Relaxed structures: Sr2Ag2CoO2Se2

In Sr2Ag2CoO2Se2, every Co atom was replaced by Mg, Mn or Pt. Each began in the structure of Sr2Ag2CoO2Se2, and the atoms and the lattice relaxed within its symmetry.

Sr2Ag2CoO2Se2 (I4/mmm), spin-polarized, relaxed in SOGGA11 (VASP):
{"group": "I4/mmm", "cell": {"a": 4.068, "c": 20.18}, "sites": [["Ag", "4d", 0, 0.5, 0.25], ["Co", "2a", 0, 0, 0], ["O", "4c", 0, 0.5, 0], ["Se", "4e", 0, 0, 0.1552], ["Sr", "4e", 0, 0, 0.4155]]}

Sr2Ag2CoO2Se2 (I4/mmm), spin-polarized, relaxed in HSE06 (our DFT code):
{"group": "I4/mmm", "cell": {"a": 4.114, "c": 19.559}, "sites": [["Ag", "4d", 0, 0.5, 0.25], ["Co", "2a", 0, 0, 0], ["O", "4c", 0, 0.5, 0], ["Se", "4e", 0, 0, 0.1554], ["Sr", "4e", 0, 0, 0.4179]]}

Sr2Ag2MgO2Se2 (I4/mmm), relaxed in PBEsol (our DFT code):
{"group": "I4/mmm", "cell": {"a": 4.102, "c": 19.12}, "sites": [["Ag", "4d", 0, 0.5, 0.25], ["Mg", "2a", 0, 0, 0], ["O", "4c", 0, 0.5, 0], ["Se", "4e", 0, 0, 0.1561], ["Sr", "4e", 0, 0, 0.4169]]}

Sr2Ag2MgO2Se2 (I4/mmm), relaxed in SOGGA11 (VASP):
{"group": "I4/mmm", "cell": {"a": 4.191, "c": 19.589}, "sites": [["Ag", "4d", 0, 0.5, 0.25], ["Mg", "2a", 0, 0, 0], ["O", "4c", 0, 0.5, 0], ["Se", "4e", 0, 0, 0.1572], ["Sr", "4e", 0, 0, 0.4171]]}

Sr2Ag2MgO2Se2 (I4/mmm), relaxed in HSE06 (our DFT code):
{"group": "I4/mmm", "cell": {"a": 4.128, "c": 19.561}, "sites": [["Ag", "4d", 0, 0.5, 0.25], ["Mg", "2a", 0, 0, 0], ["O", "4c", 0, 0.5, 0], ["Se", "4e", 0, 0, 0.1561], ["Sr", "4e", 0, 0, 0.4185]]}

Sr2Ag2MnO2Se2 (I4/mmm), spin-polarized, relaxed in SOGGA11 (VASP):
{"group": "I4/mmm", "cell": {"a": 4.19, "c": 19.748}, "sites": [["Ag", "4d", 0, 0.5, 0.25], ["Mn", "2a", 0, 0, 0], ["O", "4c", 0, 0.5, 0], ["Se", "4e", 0, 0, 0.1548], ["Sr", "4e", 0, 0, 0.4138]]}

Sr2Ag2MnO2Se2 (I4/mmm), spin-polarized, relaxed in HSE06 (our DFT code):
{"group": "I4/mmm", "cell": {"a": 4.181, "c": 19.49}, "sites": [["Ag", "4d", 0, 0.5, 0.25], ["Mn", "2a", 0, 0, 0], ["O", "4c", 0, 0.5, 0], ["Se", "4e", 0, 0, 0.1564], ["Sr", "4e", 0, 0, 0.4173]]}

Sr2Ag2PtO2Se2 (I4/mmm), unstable to distortion according to a learned potential, relaxed in PBEsol (our DFT code):
{"group": "I4/mmm", "cell": {"a": 4.067, "c": 20.069}, "sites": [["Ag", "4d", 0, 0.5, 0.25], ["O", "4c", 0, 0.5, 0], ["Pt", "2a", 0, 0, 0], ["Se", "4e", 0, 0, 0.1577], ["Sr", "4e", 0, 0, 0.414]]}

Sr2Ag2PtO2Se2 (I4/mmm), unstable to distortion according to a learned potential, relaxed in SOGGA11 (VASP):
{"group": "I4/mmm", "cell": {"a": 4.138, "c": 20.55}, "sites": [["Ag", "4d", 0, 0.5, 0.25], ["O", "4c", 0, 0.5, 0], ["Pt", "2a", 0, 0, 0], ["Se", "4e", 0, 0, 0.1588], ["Sr", "4e", 0, 0, 0.4134]]}

Sr2Ag2PtO2Se2 (I4/mmm), unstable to distortion according to a learned potential, relaxed in HSE06 (our DFT code):
{"group": "I4/mmm", "cell": {"a": 4.075, "c": 20.772}, "sites": [["Ag", "4d", 0, 0.5, 0.25], ["O", "4c", 0, 0.5, 0], ["Pt", "2a", 0, 0, 0], ["Se", "4e", 0, 0, 0.1589], ["Sr", "4e", 0, 0, 0.4155]]}
